Relaxed structures: ZnCdTe2

In ZnCdTe2, one Te atom in 18 (site 5 of 6) was replaced by P, Cl or Sb. All runs used one cell of 36 atoms, in which the atoms and the lattice relaxed.

P substituting for Te (site 5 of 6) in ZnCdTe2 (P3m1), 1 in 18, relaxed in r2SCAN (VASP):
{"group": "P31m", "cell": {"a": 7.652, "c": 22.137}, "sites": [["Cd", "1a", 0, 0, 0.1556], ["Cd", "1a", 0, 0, 0.4928], ["Cd", "2b", "1/3", "2/3", 0.1579], ["Cd", "2b", "1/3", "2/3", 0.506], ["Cd", "3c", 0, 0.6984, 0.3374], ["P", "1a", 0, 0, 0.3805], ["Te", "1a", 0, 0, 0.0284], ["Te", "1a", 0, 0, 0.7134], ["Te", "2b", "1/3", "2/3", 0.0299], ["Te", "2b", "1/3", "2/3", 0.3794], ["Te", "2b", "1/3", "2/3", 0.7121], ["Te", "3c", 0, 0.666, 0.871], ["Te", "3c", 0, 0.6685, 0.2088], ["Te", "3c", 0, 0.6747, 0.5547], ["Zn", "1a", 0, 0, 0.8333], ["Zn", "2b", "1/3", "2/3", 0.8322], ["Zn", "3c", 0, 0.6658, 0.9911], ["Zn", "3c", 0, 0.6678, 0.674]]}

P substituting for Te (site 5 of 6) in ZnCdTe2 (P3m1), 1 in 18, relaxed in PBEsol (VASP):
{"group": "P31m", "cell": {"a": 7.584, "c": 21.943}, "sites": [["Cd", "1a", 0, 0, 0.1556], ["Cd", "1a", 0, 0, 0.4926], ["Cd", "2b", "1/3", "2/3", 0.1579], ["Cd", "2b", "1/3", "2/3", 0.5057], ["Cd", "3c", 0, 0.6977, 0.3373], ["P", "1a", 0, 0, 0.3801], ["Te", "1a", 0, 0, 0.0285], ["Te", "1a", 0, 0, 0.7135], ["Te", "2b", "1/3", "2/3", 0.0302], ["Te", "2b", "1/3", "2/3", 0.3791], ["Te", "2b", "1/3", "2/3", 0.712], ["Te", "3c", 0, 0.6659, 0.8711], ["Te", "3c", 0, 0.6685, 0.2089], ["Te", "3c", 0, 0.6752, 0.5545], ["Zn", "1a", 0, 0, 0.8335], ["Zn", "2b", "1/3", "2/3", 0.8323], ["Zn", "3c", 0, 0.6655, 0.9914], ["Zn", "3c", 0, 0.6681, 0.6741]]}

Cl substituting for Te (site 5 of 6) in ZnCdTe2 (P3m1), 1 in 18, relaxed in r2SCAN (VASP):
{"group": "P31m", "cell": {"a": 7.711, "c": 22.239}, "sites": [["Cd", "1a", 0, 0, 0.4876], ["Cd", "1a", 0, 0, 0.8484], ["Cd", "2b", "1/3", "2/3", 0.4932], ["Cd", "2b", "1/3", "2/3", 0.8446], ["Cd", "3c", 0, 0.3216, 0.6681], ["Cl", "1a", 0, 0, 0.6113], ["Te", "1a", 0, 0, 0.287], ["Te", "1a", 0, 0, 0.9743], ["Te", "2b", "1/3", "2/3", 0.2867], ["Te", "2b", "1/3", "2/3", 0.6199], ["Te", "2b", "1/3", "2/3", 0.9723], ["Te", "3c", 0, 0.3289, 0.7949], ["Te", "3c", 0, 0.3335, 0.1299], ["Te", "3c", 0, 0.3359, 0.4434], ["Zn", "1a", 0, 0, 0.1667], ["Zn", "2b", "1/3", "2/3", 0.1664], ["Zn", "3c", 0, 0.3336, 0.323], ["Zn", "3c", 0, 0.3344, 0.0101]]}

Cl substituting for Te (site 5 of 6) in ZnCdTe2 (P3m1), 1 in 18, relaxed in PBEsol (VASP):
{"group": "P31m", "cell": {"a": 7.648, "c": 22.022}, "sites": [["Cd", "1a", 0, 0, 0.1512], ["Cd", "1a", 0, 0, 0.5123], ["Cd", "2b", "1/3", "2/3", 0.1561], ["Cd", "2b", "1/3", "2/3", 0.5064], ["Cd", "3c", 0, 0.6792, 0.3321], ["Cl", "1a", 0, 0, 0.388], ["Te", "1a", 0, 0, 0.0253], ["Te", "1a", 0, 0, 0.7131], ["Te", "2b", "1/3", "2/3", 0.0282], ["Te", "2b", "1/3", "2/3", 0.3797], ["Te", "2b", "1/3", "2/3", 0.713], ["Te", "3c", 0, 0.6635, 0.5564], ["Te", "3c", 0, 0.6661, 0.87], ["Te", "3c", 0, 0.6718, 0.2051], ["Zn", "1a", 0, 0, 0.8338], ["Zn", "2b", "1/3", "2/3", 0.8334], ["Zn", "3c", 0, 0.6646, 0.9902], ["Zn", "3c", 0, 0.6669, 0.6772]]}

Sb substituting for Te (site 5 of 6) in ZnCdTe2 (P3m1), 1 in 18, relaxed in r2SCAN (VASP):
{"group": "P31m", "cell": {"a": 7.69, "c": 22.306}, "sites": [["Cd", "1a", 0, 0, 0.1553], ["Cd", "1a", 0, 0, 0.5049], ["Cd", "2b", "1/3", "2/3", 0.1539], ["Cd", "2b", "1/3", "2/3", 0.5081], ["Cd", "3c", 0, 0.6753, 0.3311], ["Sb", "1a", 0, 0, 0.3822], ["Te", "1a", 0, 0, 0.0283], ["Te", "1a", 0, 0, 0.7142], ["Te", "2b", "1/3", "2/3", 0.0275], ["Te", "2b", "1/3", "2/3", 0.3809], ["Te", "2b", "1/3", "2/3", 0.7142], ["Te", "3c", 0, 0.665, 0.2045], ["Te", "3c", 0, 0.6668, 0.8712], ["Te", "3c", 0, 0.668, 0.5579], ["Zn", "1a", 0, 0, 0.8335], ["Zn", "2b", "1/3", "2/3", 0.8333], ["Zn", "3c", 0, 0.6667, 0.6766], ["Zn", "3c", 0, 0.667, 0.9904]]}

Sb substituting for Te (site 5 of 6) in ZnCdTe2 (P3m1), 1 in 18, relaxed in PBEsol (VASP):
{"group": "P31m", "cell": {"a": 7.621, "c": 22.112}, "sites": [["Cd", "1a", 0, 0, 0.4947], ["Cd", "1a", 0, 0, 0.8442], ["Cd", "2b", "1/3", "2/3", 0.4923], ["Cd", "2b", "1/3", "2/3", 0.8461], ["Cd", "3c", 0, 0.3251, 0.6688], ["Sb", "1a", 0, 0, 0.6176], ["Te", "1a", 0, 0, 0.2864], ["Te", "1a", 0, 0, 0.9712], ["Te", "2b", "1/3", "2/3", 0.2858], ["Te", "2b", "1/3", "2/3", 0.6192], ["Te", "2b", "1/3", "2/3", 0.9725], ["Te", "3c", 0, 0.3323, 0.4423], ["Te", "3c", 0, 0.3329, 0.1289], ["Te", "3c", 0, 0.3353, 0.7952], ["Zn", "1a", 0, 0, 0.167], ["Zn", "2b", "1/3", "2/3", 0.1664], ["Zn", "3c", 0, 0.3324, 0.0095], ["Zn", "3c", 0, 0.3342, 0.3234]]}
